YLu3Co4C4 (I-42m)

YLu3Co4C4 was derived from YCoC (P42/mmc) by replacing 75% of the Y by Lu in an ordered pattern.

Method
r2SCAN: meta-GGA DFT, gave the structure
HSE06: hybrid DFT, relaxed for itself
PBEsol: plane-wave DFT, relaxed for itself

Computing times, on virtual CPUs of a shared AMD EPYC server
Method | k-points | One run
r2SCAN | 7×7×7 | 5.3 min on 1 CPU
PBEsol | 7×7×7 | 3.1 min on 1 CPU
HSE06 | 7×7×7 | 2.8 min on 16 CPUs
PBEsol+DMFT (w2dynamics) | 8×8×8 | not given
One run is the wall time to compute the 12-atom cell from scratch, at fixed geometry with those k-points, plus any analysis of its bands, orbitals and charges, which differs between methods. DMFT's k-points and times are for primitive cells, which can have fewer atoms, and one run covers its bands and all the iterations of its loop.

r2SCAN tends to overstate a metal's moments. The formation energy's elemental references include diamond-cubic C. HSE06 tends to make a metal's bands too wide and its moments too large, so a GGA is often nearer to measurement. The spins were started parallel, and another order may lie lower.

Structure
The crystal is tetragonal (I-42m). Its primitive cell in extended XYZ format, in Å:
12
Lattice="-3.6024 3.6024 0 -3.6024 -3.6024 0 3.6024 0 6.6687" pbc="T T T"
C -3.602 -1.779 0.028
C -3.602 1.779 0.028
C 1.779 0 3.306
C -1.779 0 3.306
Co -1.801 -1.801 0.039
Co -1.801 1.801 0.039
Co -1.801 -1.801 3.295
Co -1.801 1.801 3.295
Lu 0 0 1.664
Lu -3.602 0 1.67
Lu 0 0 5.002
Y -3.602 0 5.002

Properties
Method | Formation energy (eV/atom) | Spin moment per atom (μB) | Volume per atom (Å³) | Bulk modulus (GPa)
r2SCAN | −0.422 | 0.36 | 14.42 | n/a
HSE06 | n/a | 0.65 | n/a | n/a
PBEsol | −0.375 | 0.11 | 13.93 | 157

It has no band gap in r2SCAN, and the states at the Fermi level are mainly Co d. It has none in HSE06 either. Dynamical mean-field theory (PBEsol+DMFT in w2dynamics; U = 7.3 eV and J = 0.88 eV on Co d; no 4f states) describes the paramagnet at 600 K. Such results depend on U and J. The paramagnet is a Fermi liquid. It has a mass enhancement of 2.1 and no large unscreened d moment.

Stability
At 0 K, r2SCAN finds no imaginary vibration at the zone centre, though the machine-learned potential MACE-MPA-0 finds it unstable, with imaginary vibration in a supercell of 48 atoms (down to 50i cm⁻¹).